Relaxed structures: LaY2Co2B2O3

Biaxial strain was applied to LaY2Co2B2O3 in the (001) plane. Positive strain is tensile. Indices refer to the conventional cell of the ordered crystal (I4/mmm). The atoms and the rest of the lattice relaxed, so that the only stress is the imposed one.

LaY2Co2B2O3 (I4/mmm), relaxed in r2SCAN (VASP):
{"group": "I4/mmm", "cell": {"a": 3.524, "c": 20.288}, "sites": [["B", "4e", 0, 0, 0.2002], ["Co", "4d", 0, 0.5, 0.25], ["La", "2a", 0, 0, 0], ["O", "2b", 0, 0, 0.5], ["O", "4e", 0, 0, 0.1179], ["Y", "4e", 0, 0, 0.36]]}

LaY2Co2B2O3 (I4/mmm), -0.5% biaxial strain in the (001) plane, relaxed in r2SCAN (VASP):
{"group": "I4/mmm", "cell": {"a": 3.507, "c": 20.406}, "sites": [["B", "4e", 0, 0, 0.2007], ["Co", "4d", 0, 0.5, 0.25], ["La", "2a", 0, 0, 0], ["O", "2b", 0, 0, 0.5], ["O", "4e", 0, 0, 0.1175], ["Y", "4e", 0, 0, 0.3599]]}

LaY2Co2B2O3 (I4/mmm), -0.5% biaxial strain in the (001) plane, relaxed in PBEsol (VASP):
{"group": "I4/mmm", "cell": {"a": 3.489, "c": 20.001}, "sites": [["B", "4e", 0, 0, 0.1991], ["Co", "4d", 0, 0.5, 0.25], ["La", "2a", 0, 0, 0], ["O", "2b", 0, 0, 0.5], ["O", "4e", 0, 0, 0.1196], ["Y", "4e", 0, 0, 0.3625]]}

LaY2Co2B2O3 (I4/mmm), +0.5% biaxial strain in the (001) plane, relaxed in r2SCAN (VASP):
{"group": "I4/mmm", "cell": {"a": 3.542, "c": 20.196}, "sites": [["B", "4e", 0, 0, 0.1999], ["Co", "4d", 0, 0.5, 0.25], ["La", "2a", 0, 0, 0], ["O", "2b", 0, 0, 0.5], ["O", "4e", 0, 0, 0.1182], ["Y", "4e", 0, 0, 0.3601]]}

LaY2Co2B2O3 (I4/mmm), +0.5% biaxial strain in the (001) plane, relaxed in PBEsol (VASP):
{"group": "I4/mmm", "cell": {"a": 3.524, "c": 19.871}, "sites": [["B", "4e", 0, 0, 0.199], ["Co", "4d", 0, 0.5, 0.25], ["La", "2a", 0, 0, 0], ["O", "2b", 0, 0, 0.5], ["O", "4e", 0, 0, 0.1197], ["Y", "4e", 0, 0, 0.3624]]}

LaY2Co2B2O3 (I4/mmm), +1% biaxial strain in the (001) plane, relaxed in r2SCAN (VASP):
{"group": "I4/mmm", "cell": {"a": 3.56, "c": 20.115}, "sites": [["B", "4e", 0, 0, 0.1997], ["Co", "4d", 0, 0.5, 0.25], ["La", "2a", 0, 0, 0], ["O", "2b", 0, 0, 0.5], ["O", "4e", 0, 0, 0.1184], ["Y", "4e", 0, 0, 0.3601]]}

LaY2Co2B2O3 (I4/mmm), +1% biaxial strain in the (001) plane, relaxed in PBEsol (VASP):
{"group": "I4/mmm", "cell": {"a": 3.542, "c": 19.811}, "sites": [["B", "4e", 0, 0, 0.1991], ["Co", "4d", 0, 0.5, 0.25], ["La", "2a", 0, 0, 0], ["O", "2b", 0, 0, 0.5], ["O", "4e", 0, 0, 0.1198], ["Y", "4e", 0, 0, 0.3624]]}

LaY2Co2B2O3 (I4/mmm), +1% biaxial strain in the (001) plane, other dimensions held, relaxed in r2SCAN (VASP):
{"group": "I4/mmm", "cell": {"a": 3.56, "c": 20.281}, "sites": [["B", "4e", 0, 0, 0.2], ["Co", "4d", 0, 0.5, 0.25], ["La", "2a", 0, 0, 0], ["O", "2b", 0, 0, 0.5], ["O", "4e", 0, 0, 0.1183], ["Y", "4e", 0, 0, 0.3595]]}

LaY2Co2B2O3 (I4/mmm), +1% biaxial strain in the (001) plane, other dimensions held, relaxed in PBEsol (VASP):
{"group": "I4/mmm", "cell": {"a": 3.542, "c": 19.935}, "sites": [["B", "4e", 0, 0, 0.1991], ["Co", "4d", 0, 0.5, 0.25], ["La", "2a", 0, 0, 0], ["O", "2b", 0, 0, 0.5], ["O", "4e", 0, 0, 0.1197], ["Y", "4e", 0, 0, 0.3618]]}
